Tetragonal Sn2Cd3Se4Te from first principles

This crystal was derived from Sn2Ge3Se4Te (I4mm; itself made from GeSe by substitution) by replacing Ge by Cd.

The geometry is from LDA (VASP, 500 eV cutoff) under symmetry constraints. Values from the machine-learned potential PET-MAD-S 1.6 follow a separate relaxation.

Computing times, on virtual CPUs of a shared server
Method | k-points | One run
LDA (VASP) | 7×7×7 | 3.1 min on 2 CPUs
PET-MAD-S 1.6 | n/a | under 1 s on 1 CPU
One run is the wall time to compute the 10-atom cell from scratch, at fixed geometry with those k-points, plus any analysis of its bands, orbitals and charges, which differs between methods.

A machine-learned potential finds that this structure, once disturbed, distorts and gains at least 36 meV per atom. The density of states is a broadened average over interpolated bands, and can be 20% or more from the value at the Fermi level itself.

Method | Formation energy (eV/atom) | Volume per atom (Å³) | Density of states at E_F (states/eV per atom)
LDA | −0.400 | 24.26 | 0.15
PET-MAD-S 1.6 | −0.502 | 25.81 | n/a

It has no band gap in LDA.

At 0 K, PET-MAD-S 1.6 finds a vibration that is very soft or unstable.

{"space_group": "I4mm (No. 107)", "abc_angstrom": [4.098, 4.098, 28.889], "angles": [90, 90, 90], "sites": [["Cd", "2a", 0, 0, 0.0029], ["Cd", "2a", 0, 0, 0.5957], ["Cd", "2a", 0, 0, 0.1954], ["Se", "2a", 0, 0, 0.0967], ["Se", "2a", 0, 0, 0.3003], ["Se", "2a", 0, 0, 0.905], ["Se", "2a", 0, 0, 0.5021], ["Sn", "2a", 0, 0, 0.8027], ["Sn", "2a", 0, 0, 0.403], ["Te", "2a", 0, 0, 0.6962]]}